Relaxed structures: BaMgPt2Al

In BaMgPt2Al, every Al atom was replaced by Si, Zn or In. Each began in the structure of BaMgPt2Al, and the atoms and the lattice relaxed within its symmetry.

BaMgPt2Al (I-4m2), relaxed in LDA (VASP):
{"group": "I-4m2", "cell": {"a": 4.249, "c": 11.455}, "sites": [["Al", "2c", 0, 0.5, 0.25], ["Ba", "2a", 0, 0, 0], ["Mg", "2d", 0, 0.5, 0.75], ["Pt", "4e", 0, 0, 0.3787]]}

BaMgPt2Al (I-4m2), relaxed in TM (VASP):
{"group": "I-4m2", "cell": {"a": 4.299, "c": 11.499}, "sites": [["Al", "2c", 0, 0.5, 0.25], ["Ba", "2a", 0, 0, 0], ["Mg", "2d", 0, 0.5, 0.75], ["Pt", "4e", 0, 0, 0.3782]]}

BaMgPt2Al (I-4m2), relaxed in SCAN (GPAW):
{"group": "I-4m2", "cell": {"a": 4.321, "c": 11.518}, "sites": [["Al", "2c", 0, 0.5, 0.25], ["Ba", "2a", 0, 0, 0], ["Mg", "2d", 0, 0.5, 0.75], ["Pt", "4e", 0, 0, 0.3748]]}

BaMgPt2Al (I-4m2), relaxed in HSE06 (our DFT code):
{"group": "I-4m2", "cell": {"a": 4.314, "c": 11.691}, "sites": [["Al", "2c", 0, 0.5, 0.25], ["Ba", "2a", 0, 0, 0], ["Mg", "2d", 0, 0.5, 0.75], ["Pt", "4e", 0, 0, 0.3759]]}

BaMgPt2Si (I-4m2), relaxed in PBEsol (our DFT code):
{"group": "I-4m2", "cell": {"a": 4.323, "c": 10.991}, "sites": [["Ba", "2a", 0, 0, 0], ["Mg", "2d", 0, 0.5, 0.75], ["Pt", "4e", 0, 0, 0.3718], ["Si", "2c", 0, 0.5, 0.25]]}

BaMgPt2Si (I-4m2), relaxed in LDA (VASP):
{"group": "I-4m2", "cell": {"a": 4.288, "c": 10.931}, "sites": [["Ba", "2a", 0, 0, 0], ["Mg", "2d", 0, 0.5, 0.75], ["Pt", "4e", 0, 0, 0.3723], ["Si", "2c", 0, 0.5, 0.25]]}

BaMgPt2Si (I-4m2), relaxed in TM (VASP):
{"group": "I-4m2", "cell": {"a": 4.344, "c": 10.912}, "sites": [["Ba", "2a", 0, 0, 0], ["Mg", "2d", 0, 0.5, 0.75], ["Pt", "4e", 0, 0, 0.3705], ["Si", "2c", 0, 0.5, 0.25]]}

BaMgPt2Si (I-4m2), relaxed in SCAN (GPAW):
{"group": "I-4m2", "cell": {"a": 4.331, "c": 11.125}, "sites": [["Ba", "2a", 0, 0, 0], ["Mg", "2d", 0, 0.5, 0.75], ["Pt", "4e", 0, 0, 0.3668], ["Si", "2c", 0, 0.5, 0.25]]}

BaMgPt2Si (I-4m2), relaxed in HSE06 (our DFT code):
{"group": "I-4m2", "cell": {"a": 4.351, "c": 11.143}, "sites": [["Ba", "2a", 0, 0, 0], ["Mg", "2d", 0, 0.5, 0.75], ["Pt", "4e", 0, 0, 0.3676], ["Si", "2c", 0, 0.5, 0.25]]}

BaMgPt2Zn (I-4m2), relaxed in LDA (VASP):
{"group": "I-4m2", "cell": {"a": 4.225, "c": 11.481}, "sites": [["Ba", "2a", 0, 0, 0], ["Mg", "2d", 0, 0.5, 0.75], ["Pt", "4e", 0, 0, 0.3834], ["Zn", "2c", 0, 0.5, 0.25]]}

BaMgPt2Zn (I-4m2), relaxed in TM (VASP):
{"group": "I-4m2", "cell": {"a": 4.293, "c": 11.5}, "sites": [["Ba", "2a", 0, 0, 0], ["Mg", "2d", 0, 0.5, 0.75], ["Pt", "4e", 0, 0, 0.3827], ["Zn", "2c", 0, 0.5, 0.25]]}

BaMgPt2Zn (I-4m2), relaxed in SCAN (GPAW):
{"group": "I-4m2", "cell": {"a": 4.311, "c": 11.451}, "sites": [["Ba", "2a", 0, 0, 0], ["Mg", "2d", 0, 0.5, 0.75], ["Pt", "4e", 0, 0, 0.382], ["Zn", "2c", 0, 0.5, 0.25]]}

BaMgPt2Zn (I-4m2), relaxed in HSE06 (our DFT code):
{"group": "I-4m2", "cell": {"a": 4.342, "c": 11.617}, "sites": [["Ba", "2a", 0, 0, 0], ["Mg", "2d", 0, 0.5, 0.75], ["Pt", "4e", 0, 0, 0.3822], ["Zn", "2c", 0, 0.5, 0.25]]}

BaMgPt2In (I-4m2), relaxed in TM (VASP):
{"group": "I-4m2", "cell": {"a": 4.388, "c": 11.905}, "sites": [["Ba", "2a", 0, 0, 0], ["In", "2c", 0, 0.5, 0.25], ["Mg", "2d", 0, 0.5, 0.75], ["Pt", "4e", 0, 0, 0.387]]}

BaMgPt2In (I-4m2), relaxed in SCAN (GPAW):
{"group": "I-4m2", "cell": {"a": 4.41, "c": 11.807}, "sites": [["Ba", "2a", 0, 0, 0], ["In", "2c", 0, 0.5, 0.25], ["Mg", "2d", 0, 0.5, 0.75], ["Pt", "4e", 0, 0, 0.3863]]}

BaMgPt2In (I-4m2), held on the lattice of BaMgPt2Al, relaxed in r2SCAN (our DFT code):
{"group": "I-4m2", "cell": {"a": 4.317, "c": 11.67}, "sites": [["Ba", "2a", 0, 0, 0], ["In", "2c", 0, 0.5, 0.25], ["Mg", "2d", 0, 0.5, 0.75], ["Pt", "4e", 0, 0, 0.3865]]}

BaMgPt2In (I-4m2), held on the lattice of BaMgPt2Al, relaxed in PBEsol (our DFT code):
{"group": "I-4m2", "cell": {"a": 4.291, "c": 11.516}, "sites": [["Ba", "2a", 0, 0, 0], ["In", "2c", 0, 0.5, 0.25], ["Mg", "2d", 0, 0.5, 0.75], ["Pt", "4e", 0, 0, 0.3871]]}

BaMgPt2In (I-4m2), held on the lattice of BaMgPt2Al, relaxed in LDA (VASP):
{"group": "I-4m2", "cell": {"a": 4.249, "c": 11.454}, "sites": [["Ba", "2a", 0, 0, 0], ["In", "2c", 0, 0.5, 0.25], ["Mg", "2d", 0, 0.5, 0.75], ["Pt", "4e", 0, 0, 0.387]]}

BaMgPt2In (I-4m2), held on the lattice of BaMgPt2Al, relaxed in TM (VASP):
{"group": "I-4m2", "cell": {"a": 4.299, "c": 11.5}, "sites": [["Ba", "2a", 0, 0, 0], ["In", "2c", 0, 0.5, 0.25], ["Mg", "2d", 0, 0.5, 0.75], ["Pt", "4e", 0, 0, 0.3868]]}

BaMgPt2In (I-4m2), held on the lattice of BaMgPt2Al, relaxed in SCAN (GPAW):
{"group": "I-4m2", "cell": {"a": 4.321, "c": 11.519}, "sites": [["Ba", "2a", 0, 0, 0], ["In", "2c", 0, 0.5, 0.25], ["Mg", "2d", 0, 0.5, 0.75], ["Pt", "4e", 0, 0, 0.3866]]}

BaMgPt2In (I-4m2), held on the lattice of BaMgPt2Al, relaxed in HSE06 (our DFT code):
{"group": "I-4m2", "cell": {"a": 4.314, "c": 11.692}, "sites": [["Ba", "2a", 0, 0, 0], ["In", "2c", 0, 0.5, 0.25], ["Mg", "2d", 0, 0.5, 0.75], ["Pt", "4e", 0, 0, 0.3861]]}
